In4PAs2Sb (Amm2)

This crystal was modelled from Al4PAs2Sb (Pmm2; itself made from In2PAs by substitution) by replacing Al by In, then rearranging the As and Sb atoms into a pattern of space group Amm2.

How was it computed?
Structure relaxed by PBE in a DFT program. Relaxed separately: the machine-learned potential PET-OMat-S+D3(BJ).

Computing times, on virtual CPUs of a shared Intel Xeon (Granite Rapids) server
Method | k-points | One run
PBE | 3×3×3 | 4.1 min on 1 CPU
r2SCAN | 3×3×3 | 64 s on 2 CPUs
HSE03 | 2×2×2 | 6.9 min on 2 CPUs
PET-OMat-S+D3(BJ) | n/a | under 1 s on 1 CPU
One run is the wall time to compute the 16-atom cell from scratch, at fixed geometry with those k-points, plus any analysis of its bands, orbitals and charges, which differs between methods.

The formation energy's elemental references include orthorhombic P.

What does the calculation predict?
Method | Formation energy (eV/atom) | Volume per atom (Å³) | Bulk modulus (GPa)
PBE | −0.180 | 30.45 | n/a
PET-OMat-S+D3(BJ) | −0.112 | 29.37 | 51

It has no band gap in PBE.

What is known of its stability?
At 0 K, PET-OMat-S+D3(BJ) finds no imaginary vibration at the zone centre. In PBE another ordering, of space group Pmm2, lies 10 meV/atom lower.

Where are the atoms?
{"space_group": "Amm2 (No. 38)", "abc_angstrom": [8.816, 8.841, 12.502], "angles": [90, 90, 90], "sites": [["In", "8f", 0.2433, 0.241, 0.381], ["In", "2a", 0, 0, 0.1201], ["In", "2a", 0, 0, 0.6093], ["In", "2b", 0.5, 0, 0.1278], ["In", "2b", 0.5, 0, 0.6165], ["P", "4d", 0, 0.2496, 0.0004], ["As", "4c", 0.2464, 0, 0.2503], ["Sb", "4c", 0.2463, 0, 0.7507], ["As", "4e", 0.5, 0.2514, 0.4997]]}